Relaxed structures: La2PdZnO6

In La2PdZnO6, one Zn atom in 4 was replaced by Ga or Cd. All runs used one cell of 40 atoms, in which the atoms and the lattice relaxed.

La2PdZnO6 (R-3), relaxed in r2SCAN (VASP):
{"group": "R-3", "cell": {"a": 5.678, "c": 13.308}, "sites": [["La", "6c", 0, 0, 0.251], ["O", "18f", 0.0063, 0.5824, 0.2502], ["Pd", "3b", 0, 0, 0.5], ["Zn", "3a", 0, 0, 0]]}

Ga substituting for Zn in La2PdZnO6 (R-3), 1 in 4, relaxed in r2SCAN (VASP):
{"group": "R-3", "cell": {"a": 11.35, "c": 13.331}, "sites": [["Ga", "3a", 0, 0, 0], ["La", "6c", 0, 0, 0.2535], ["La", "18f", 0.0003, 0.4989, 0.7506], ["O", "18f", 0.0009, 0.7112, 0.2468], ["O", "18f", 0.005, 0.7917, 0.747], ["O", "18f", 0.0402, 0.877, 0.4169], ["O", "18f", 0.0443, 0.1628, 0.9185], ["Pd", "3b", 0, 0, 0.5], ["Pd", "9d", 0, 0.5, 0.5], ["Zn", "9e", 0, 0.5, 0]]}

Ga substituting for Zn in La2PdZnO6 (R-3), 1 in 4, relaxed in PBEsol (VASP):
{"group": "R-3", "cell": {"a": 11.317, "c": 13.184}, "sites": [["Ga", "3a", 0, 0, 0], ["La", "6c", 0, 0, 0.2534], ["La", "18f", 0.0001, 0.5008, 0.25], ["O", "18f", 0, 0.7096, 0.2473], ["O", "18f", 0.0057, 0.793, 0.7464], ["O", "18f", 0.0397, 0.8766, 0.4168], ["O", "18f", 0.0434, 0.163, 0.918], ["Pd", "3b", 0, 0, 0.5], ["Pd", "9d", 0, 0.5, 0.5], ["Zn", "9e", 0, 0.5, 0]]}

Cd substituting for Zn in La2PdZnO6 (R-3), 1 in 4, relaxed in r2SCAN (VASP):
{"group": "R-3", "cell": {"a": 11.443, "c": 13.409}, "sites": [["Cd", "3a", 0, 0, 0], ["La", "6c", 0, 0, 0.2493], ["La", "18f", 0.0078, 0.5067, 0.253], ["O", "18f", 0.0009, 0.2091, 0.2453], ["O", "18f", 0.0124, 0.2956, 0.7408], ["O", "18f", 0.035, 0.176, 0.9122], ["O", "18f", 0.049, 0.8846, 0.4173], ["Pd", "3b", 0, 0, 0.5], ["Pd", "9d", 0, 0.5, 0.5], ["Zn", "9e", 0, 0.5, 0]]}

Cd substituting for Zn in La2PdZnO6 (R-3), 1 in 4, relaxed in PBEsol (VASP):
{"group": "R-3", "cell": {"a": 11.426, "c": 13.218}, "sites": [["Cd", "3a", 0, 0, 0], ["La", "6c", 0, 0, 0.2547], ["La", "18f", 0.0052, 0.5057, 0.2533], ["O", "18f", 0.0012, 0.207, 0.2438], ["O", "18f", 0.0083, 0.2932, 0.744], ["O", "18f", 0.0395, 0.1831, 0.9196], ["O", "18f", 0.0437, 0.8822, 0.4152], ["Pd", "3b", 0, 0, 0.5], ["Pd", "9d", 0, 0.5, 0.5], ["Zn", "9e", 0, 0.5, 0]]}
